Computed properties of La3Y3Bi3TeSe2 (Cm)

La3Y3Bi3TeSe2 was built from LaYBiTe (R3m) by replacing 66.7% of the Te by Se in an ordered pattern.

Structure relaxed by r2SCAN in our DFT code. Relaxed separately: the hybrid HSE06 (our DFT code) and PBEsol (our DFT code).

Computing times, on virtual CPUs of a shared AMD EPYC server
Method | k-points | One run
r2SCAN (our DFT code) | 4×5×5 | 3 min on 1 CPU
PBEsol (our DFT code) | 4×5×5 | 1.9 min on 1 CPU
r2SCAN+D3(BJ)-ATM (our DFT code) | 4×5×5 | 2.6 min on 1 CPU
HSE06 (our DFT code) | 4×5×5 | 1.8 min on 8 CPUs
One run is the wall time to compute the 12-atom cell from scratch, at fixed geometry with those k-points, plus any analysis of its bands, orbitals and charges, which differs between methods.

HSE06 tends to make a metal's bands too wide and its moments too large, so a GGA is often nearer to measurement. The density of states is a broadened average over interpolated bands, and can be 20% or more from the value at the Fermi level itself.

Property | r2SCAN | HSE06 | PBEsol
Formation energy (eV/atom) | −1.592 | −1.574 | −1.387
Volume per atom (Å³) | 31.02 | 30.63 | 29.70
Bulk modulus (GPa) | n/a | n/a | 64
Density of states within 0.4 eV of E_F (states/eV per atom) | 0.46 | 0.38 | 0.46
Shear modulus (GPa) | n/a | n/a | 34
Debye temperature from elasticity (K) | n/a | n/a | 228

It has no band gap in r2SCAN, and the states at the Fermi level are mainly La d and Y d. It has none in HSE06 either. PBEsol in the program GPAW has no result, as it didn't converge within the allowed steps.

At 0 K, r2SCAN finds no imaginary vibration at the zone centre. Its r2SCAN energy of mixing from LaYBiTe and LaYBiSe in the R3m structure is +8 meV/atom.

The crystal is monoclinic (Cm). Its primitive cell in extended XYZ format, in Å:
12
Lattice="2.2275 1.2861 7.2373 -6.682 -3.8578 -0.0002 6.6737 -3.8434 0.0001" pbc="T T T"
Y 0.082 -5.185 3.681
Y 2.135 -1.333 3.714
Y 4.446 -5.028 3.681
Se 6.668 -3.831 5.306
Se 2.23 -3.859 5.306
Te -2.232 -3.854 5.297
La 2.159 -6.38 7.172
La 4.449 -2.632 7.172
La 0.062 -2.53 7.127
Bi -0.013 -2.573 1.907
Bi -4.419 -2.624 1.906
Bi 4.422 -2.505 1.906